Relaxed structures: CdZn3S4

In CdZn3S4, every S atom was replaced by O, Se or Te. Each began in the structure of CdZn3S4, and the atoms and the lattice relaxed within its symmetry.

CdZn3S4 (P-43m), relaxed in PBE (CP2K):
{"group": "P-43m", "cell": {"a": 5.57}, "sites": [["Cd", "1a", 0, 0, 0], ["S", "4e", 0.2623, 0.2623, 0.2623], ["Zn", "3c", 0, 0.5, 0.5]]}

CdZn3O4 (P-43m), relaxed in PBEsol (VASP):
{"group": "P-43m", "cell": {"a": 4.684}, "sites": [["Cd", "1a", 0, 0, 0], ["O", "4e", 0.2676, 0.2676, 0.2676], ["Zn", "3c", 0, 0.5, 0.5]]}

CdZn3Te4 (P-43m), relaxed in PBE (CP2K):
{"group": "P-43m", "cell": {"a": 6.306}, "sites": [["Cd", "1a", 0, 0, 0], ["Te", "4e", 0.2595, 0.2595, 0.2595], ["Zn", "3c", 0, 0.5, 0.5]]}

CdZn3Se4 (P-43m), held on the lattice of CdZn3S4, relaxed in PBEsol (VASP):
{"group": "P-43m", "cell": {"a": 5.479}, "sites": [["Cd", "1a", 0, 0, 0], ["Se", "4e", 0.2623, 0.2623, 0.2623], ["Zn", "3c", 0, 0.5, 0.5]]}

CdZn3Se4 (P-43m), held on the lattice of CdZn3S4, relaxed in PBE (CP2K):
{"group": "P-43m", "cell": {"a": 5.57}, "sites": [["Cd", "1a", 0, 0, 0], ["Se", "4e", 0.2621, 0.2621, 0.2621], ["Zn", "3c", 0, 0.5, 0.5]]}
